Relaxed structures: Y2TeSe

Films of Y2TeSe with (110) faces were cut to different thicknesses. Each has the bulk's composition, and bare surfaces. The in-plane lattice was held at the bulk's, and all atoms relaxed.

Y2TeSe (P4mm), relaxed in PBEsol (GPAW):
{"group": "P4mm", "cell": {"a": 4.088, "c": 6.124}, "sites": [["Se", "1b", 0.5, 0.5, 0.9199], ["Te", "1a", 0, 0, 0.4933], ["Y", "1a", 0, 0, 0.9952], ["Y", "1b", 0.5, 0.5, 0.3877]]}

Y2TeSe (P4mm), relaxed in LDA+SOC (our DFT code):
{"group": "P4mm", "cell": {"a": 4.063, "c": 6.061}, "sites": [["Se", "1b", 0.5, 0.5, 0.9204], ["Te", "1a", 0, 0, 0.4922], ["Y", "1a", 0, 0, 0.9935], ["Y", "1b", 0.5, 0.5, 0.3899]]}

The (110) surface of Y2TeSe (P4mm), 5.8 Å film, relaxed in PBEsol (GPAW):
8
Lattice="6.123 0 0 0 5.7818 0 0 0 15.8942" pbc="T T F"
Te 3.375 2.891 5.987
Se 0.311 0 6.304
Y 3.372 0 6.846
Y 0.314 2.891 6.777
Y 3.372 2.891 9.048
Y 0.314 0 9.118
Se 0.311 2.891 9.59
Te 3.375 0 9.907

The (110) surface of Y2TeSe (P4mm), 5.8 Å film, relaxed in LDA+SOC (our DFT code):
8
Lattice="6.0601 0 0 0 5.7466 0 0 0 15.8942" pbc="T T F"
Te 3.349 2.873 6.011
Se 0.302 0 6.328
Y 3.326 0 6.847
Y 0.319 2.873 6.777
Y 3.326 2.873 9.047
Y 0.319 0 9.117
Se 0.302 2.873 9.567
Te 3.349 0 9.884

The (110) surface of Y2TeSe (P4mm), 5.8 Å film, relaxed in r2SCAN (our DFT code):
8
Lattice="6.2649 0 0 0 5.8574 0 0 0 15.8942" pbc="T T F"
Te 3.338 2.929 5.986
Se 0.385 0 6.295
Y 3.638 0 6.827
Y 0.183 2.929 6.771
Y 0.183 0 9.123
Y 3.638 2.929 9.067
Se 0.385 2.929 9.599
Te 3.338 0 9.908

The (110) surface of Y2TeSe (P4mm), 8.7 Å film, relaxed in PBEsol (GPAW):
12
Lattice="6.123 0 0 0 5.7818 0 0 0 18.7883" pbc="T T F"
Te 3.311 2.891 6.086
Se 0.382 0 6.437
Y 3.625 0 6.628
Y 0.205 2.891 6.744
Te 3.007 0 9.394
Y 6.055 0 9.394
Se 0.48 2.891 9.394
Y 3.652 2.891 9.394
Y 0.205 2.891 12.044
Y 3.625 0 12.16
Se 0.382 0 12.351
Te 3.311 2.891 12.703

The (110) surface of Y2TeSe (P4mm), 8.7 Å film, relaxed in LDA+SOC (our DFT code):
12
Lattice="6.0601 0 0 0 5.7466 0 0 0 18.7883" pbc="T T F"
Te 3.285 2.873 6.121
Se 0.377 0 6.467
Y 3.562 0 6.64
Y 0.219 2.873 6.758
Te 2.988 0 9.394
Y 6.007 0 9.394
Se 0.468 2.873 9.394
Y 3.599 2.873 9.394
Y 0.219 2.873 12.03
Y 3.562 0 12.149
Se 0.377 0 12.321
Te 3.285 2.873 12.668

The (110) surface of Y2TeSe (P4mm), 8.7 Å film, relaxed in r2SCAN (our DFT code):
12
Lattice="6.2649 0 0 0 5.8574 0 0 0 18.7883" pbc="T T F"
Te 3.359 2.929 6.036
Se 0.387 0 6.404
Y 3.786 0 6.609
Y 0.145 2.929 6.723
Te 3.065 0 9.394
Y 6.164 0 9.394
Se 0.51 2.929 9.394
Y 3.801 2.929 9.394
Y 0.145 2.929 12.065
Y 3.786 0 12.18
Se 0.387 0 12.384
Te 3.359 2.929 12.752

The (110) surface of Y2TeSe (P4mm), 11.6 Å film, relaxed in PBEsol (GPAW):
16
Lattice="6.123 0 0 0 5.7818 0 0 0 21.6825" pbc="T T F"
Te 3.313 2.891 5.89
Se 0.416 0 6.341
Y 3.583 0 6.684
Y 0.215 2.891 6.737
Y 3.568 2.891 8.989
Y 0.105 0 9.212
Se 0.365 2.891 9.512
Te 3.179 0 9.621
Te 3.179 2.891 12.061
Se 0.365 0 12.171
Y 0.105 2.891 12.471
Y 3.568 0 12.693
Y 0.215 0 14.946
Y 3.583 2.891 14.999
Se 0.416 2.891 15.342
Te 3.313 0 15.792

The (110) surface of Y2TeSe (P4mm), 11.6 Å film, relaxed in LDA+SOC (our DFT code):
16
Lattice="6.0601 0 0 0 5.7466 0 0 0 21.6825" pbc="T T F"
Te 3.301 2.873 5.924
Se 0.398 0 6.394
Y 3.501 0 6.708
Y 0.245 2.873 6.757
Y 3.491 2.873 9.001
Y 0.135 0 9.247
Se 0.345 2.873 9.509
Te 3.176 0 9.632
Te 3.176 2.873 12.05
Se 0.345 0 12.173
Y 0.135 2.873 12.436
Y 3.491 0 12.681
Y 0.245 0 14.926
Y 3.501 2.873 14.974
Se 0.398 2.873 15.289
Te 3.301 0 15.759

The (110) surface of Y2TeSe (P4mm), 11.6 Å film, relaxed in r2SCAN (our DFT code):
16
Lattice="6.2649 0 0 0 5.8574 0 0 0 21.6825" pbc="T T F"
Te 3.333 2.929 5.894
Se 0.444 0 6.312
Y 3.794 0 6.638
Y 0.133 2.929 6.723
Y 3.746 2.929 9.031
Y 0.035 0 9.203
Se 0.406 2.929 9.508
Te 3.194 0 9.561
Te 3.194 2.929 12.122
Se 0.406 0 12.174
Y 0.035 2.929 12.479
Y 3.746 0 12.651
Y 0.133 0 14.96
Y 3.794 2.929 15.044
Se 0.444 2.929 15.37
Te 3.333 0 15.788

The (110) surface of Y2TeSe (P4mm), 14.5 Å film, relaxed in PBEsol (GPAW):
20
Lattice="6.123 0 0 0 5.7818 0 0 0 24.5766" pbc="T T F"
Te 3.312 2.891 6.034
Se 0.424 0 6.431
Y 3.661 0 6.634
Y 0.211 2.891 6.779
Y 3.668 2.891 9.206
Y 6.097 0 9.349
Te 3.045 0 9.445
Se 0.466 2.891 9.493
Se 0.433 0 12.288
Y 3.707 0 12.288
Y 0.052 2.891 12.288
Te 3.148 2.891 12.288
Te 3.045 0 15.131
Se 0.466 2.891 15.083
Y 6.097 0 15.227
Y 3.668 2.891 15.371
Y 0.211 2.891 17.798
Y 3.661 0 17.943
Se 0.424 0 18.145
Te 3.312 2.891 18.542

The (110) surface of Y2TeSe (P4mm), 14.5 Å film, relaxed in LDA+SOC (our DFT code):
20
Lattice="6.0601 0 0 0 5.7466 0 0 0 24.5766" pbc="T T F"
Te 3.287 2.873 6.089
Se 0.414 0 6.488
Y 3.594 0 6.662
Y 0.225 2.873 6.812
Y 3.615 2.873 9.235
Y 6.048 0 9.384
Te 3.025 0 9.461
Se 0.456 2.873 9.509
Se 0.432 0 12.288
Y 3.658 0 12.288
Y 0.063 2.873 12.288
Te 3.121 2.873 12.288
Te 3.025 0 15.116
Se 0.456 2.873 15.068
Y 6.048 0 15.193
Y 3.615 2.873 15.342
Y 0.225 2.873 17.765
Y 3.594 0 17.914
Se 0.414 0 18.088
Te 3.287 2.873 18.487

The (110) surface of Y2TeSe (P4mm), 14.5 Å film, relaxed in r2SCAN (our DFT code):
20
Lattice="6.2649 0 0 0 5.8574 0 0 0 24.5766" pbc="T T F"
Te 3.355 2.929 5.945
Se 0.442 0 6.337
Y 3.829 0 6.578
Y 0.153 2.929 6.722
Y 3.801 2.929 9.149
Y 6.215 0 9.271
Te 3.111 0 9.407
Se 0.469 2.929 9.464
Se 0.397 0 12.288
Y 3.801 0 12.288
Y 0.052 2.929 12.288
Te 3.244 2.929 12.288
Se 0.469 2.929 15.113
Te 3.111 0 15.169
Y 6.215 0 15.305
Y 3.801 2.929 15.428
Y 0.153 2.929 17.854
Y 3.829 0 17.999
Se 0.442 0 18.24
Te 3.355 2.929 18.631
